Relaxed structures: AgTe3

In AgTe3, a fraction x of the Te atoms was replaced by Se. Every composition used one cell of 4 atoms with 3 of these sites, and the atoms and the lattice relaxed.

AgTe3 (Im-3m), unstable to distortion according to a learned potential, relaxed in r2SCAN (VASP):
{"group": "Im-3m", "cell": {"a": 6.111}, "sites": [["Ag", "2a", 0, 0, 0], ["Te", "6b", 0, 0, 0.5]]}

AgTe3 (Im-3m), unstable to distortion according to a learned potential, relaxed in PBEsol (GPAW):
{"group": "Im-3m", "cell": {"a": 6.005}, "sites": [["Ag", "2a", 0, 0, 0], ["Te", "6b", 0, 0, 0.5]]}

AgTe3 (Im-3m), unstable to distortion according to a learned potential, relaxed in r2SCAN+D4 (VASP):
{"group": "Im-3m", "cell": {"a": 6.078}, "sites": [["Ag", "2a", 0, 0, 0], ["Te", "6b", 0, 0, 0.5]]}

AgTe3 (Im-3m), unstable to distortion according to a learned potential, relaxed in revPBE+D3(BJ) (CP2K):
{"group": "Im-3m", "cell": {"a": 6.022}, "sites": [["Ag", "2a", 0, 0, 0], ["Te", "6b", 0, 0, 0.5]]}

AgTe2Se (I4/mmm), relaxed in r2SCAN (VASP):
{"group": "I4/mmm", "cell": {"a": 5.809, "c": 6.137}, "sites": [["Ag", "2a", 0, 0, 0], ["Se", "2b", 0, 0, 0.5], ["Te", "4c", 0, 0.5, 0]]}

AgTe2Se (I4/mmm), relaxed in PBEsol (GPAW):
{"group": "I4/mmm", "cell": {"a": 5.729, "c": 6.023}, "sites": [["Ag", "2a", 0, 0, 0], ["Se", "2b", 0, 0, 0.5], ["Te", "4c", 0, 0.5, 0]]}

AgTe2Se (I4/mmm), relaxed in r2SCAN+D4 (VASP):
{"group": "I4/mmm", "cell": {"a": 5.786, "c": 6.092}, "sites": [["Ag", "2a", 0, 0, 0], ["Se", "2b", 0, 0, 0.5], ["Te", "4c", 0, 0.5, 0]]}

AgTe2Se (I4/mmm), relaxed in revPBE+D3(BJ) (CP2K):
{"group": "I4/mmm", "cell": {"a": 5.765, "c": 5.986}, "sites": [["Ag", "2a", 0, 0, 0], ["Se", "2b", 0, 0, 0.5], ["Te", "4c", 0, 0.5, 0]]}

AgTeSe2 (I4/mmm), relaxed in r2SCAN (VASP):
{"group": "I4/mmm", "cell": {"a": 5.724, "c": 5.731}, "sites": [["Ag", "2a", 0, 0, 0], ["Se", "4c", 0, 0.5, 0], ["Te", "2b", 0, 0, 0.5]]}

AgTeSe2 (I4/mmm), relaxed in PBEsol (GPAW):
{"group": "I4/mmm", "cell": {"a": 5.65, "c": 5.627}, "sites": [["Ag", "2a", 0, 0, 0], ["Se", "4c", 0, 0.5, 0], ["Te", "2b", 0, 0, 0.5]]}

AgTeSe2 (I4/mmm), relaxed in r2SCAN+D4 (VASP):
{"group": "I4/mmm", "cell": {"a": 5.694, "c": 5.704}, "sites": [["Ag", "2a", 0, 0, 0], ["Se", "4c", 0, 0.5, 0], ["Te", "2b", 0, 0, 0.5]]}

AgTeSe2 (I4/mmm), relaxed in revPBE+D3(BJ) (CP2K):
{"group": "I4/mmm", "cell": {"a": 5.657, "c": 5.635}, "sites": [["Ag", "2a", 0, 0, 0], ["Se", "4c", 0, 0.5, 0], ["Te", "2b", 0, 0, 0.5]]}

AgSe3 (Im-3m), relaxed in r2SCAN (VASP):
{"group": "Im-3m", "cell": {"a": 5.533}, "sites": [["Ag", "2a", 0, 0, 0], ["Se", "6b", 0, 0, 0.5]]}

AgSe3 (Im-3m), relaxed in PBEsol (GPAW):
{"group": "Im-3m", "cell": {"a": 5.461}, "sites": [["Ag", "2a", 0, 0, 0], ["Se", "6b", 0, 0, 0.5]]}

AgSe3 (Im-3m), relaxed in r2SCAN+D4 (VASP):
{"group": "Im-3m", "cell": {"a": 5.506}, "sites": [["Ag", "2a", 0, 0, 0], ["Se", "6b", 0, 0, 0.5]]}

AgSe3 (Im-3m), relaxed in revPBE+D3(BJ) (CP2K):
{"group": "Im-3m", "cell": {"a": 5.456}, "sites": [["Ag", "2a", 0, 0, 0], ["Se", "6b", 0, 0, 0.5]]}
